Relaxed structures: GaAlP2

One point defect at a time was put into GaAlP2: P-on-Al antisite; P vacancy; H interstitial. The perfect cell has 32 atoms. Its lattice was held, and the atoms relaxed.

A neutral P-on-Al antisite in GaAlP2 (P-4m2), 32-atom cell, relaxed in PBE (Quantum ESPRESSO):
{"group": "I-42m", "cell": {"a": 11.014, "c": 10.995}, "sites": [["Al", "2a", 0, 0, 0], ["Al", "4c", 0, 0.5, 0], ["Al", "8i", 0.2495, 0.2495, 0.0005], ["Ga", "16j", 0.0007, 0.2505, 0.7505], ["P", "2b", 0, 0, 0.5], ["P", "8i", 0.1249, 0.1249, 0.8757], ["P", "8i", 0.1278, 0.1278, 0.373], ["P", "16j", 0.1249, 0.3751, 0.6241]]}
